Computed properties of Ru8Al (I4/mmm)

This crystal was modelled from Fe8Al (I4/mmm) by replacing Fe by Ru.

PBEsol: plane-wave DFT (Quantum ESPRESSO), gave the structure
PET-OMat-S: machine-learned potential, relaxed for itself

Computing times, on virtual CPUs of a shared Intel Xeon server
Method | k-points | One run
PBEsol (Quantum ESPRESSO) | 12×12×12 | 2.5 min on 16 CPUs
r2SCAN-L (VASP) | 12×12×12 | not given
r2SCAN (VASP) | 12×12×12 | not given
PET-OMat-S | n/a | under 1 s on 1 CPU
One run is the wall time to compute the 9-atom cell from scratch, at fixed geometry with those k-points, plus any analysis of its bands, orbitals and charges, which differs between methods.

A machine-learned potential finds that this structure, once disturbed, distorts and gains at least 346 meV per atom. The density of states is a broadened average over interpolated bands, and can be 20% or more from the value at the Fermi level itself.

The crystal is tetragonal (I4/mmm). Its primitive cell in extended XYZ format, in Å:
9
Lattice="0 0 -2.7807 4.6929 -4.6929 -1.3903 -4.6929 -4.6929 1.3903" pbc="T T T"
Al 0 0 0
Ru -1.477 -1.477 -1.39
Ru -3.216 -3.216 0
Ru 1.477 -1.477 -1.39
Ru 3.216 -3.216 -2.781
Ru -1.552 -4.693 -1.39
Ru 1.552 -4.693 -1.39
Ru 0 -6.245 0
Ru 0 -3.141 0

Property | PBEsol | PET-OMat-S
Formation energy (eV/atom) | 0.320 | 0.276
Volume per atom (Å³) | 13.61 | 14.07
Density of states at E_F (states/eV per atom) | 1.55 | n/a

It has no band gap in PBEsol, and the states at the Fermi level are mainly Ru d.

At 0 K, PET-OMat-S finds it unstable, with imaginary vibration at the zone centre (down to 176i cm⁻¹). In PBEsol it is unstable against its elements.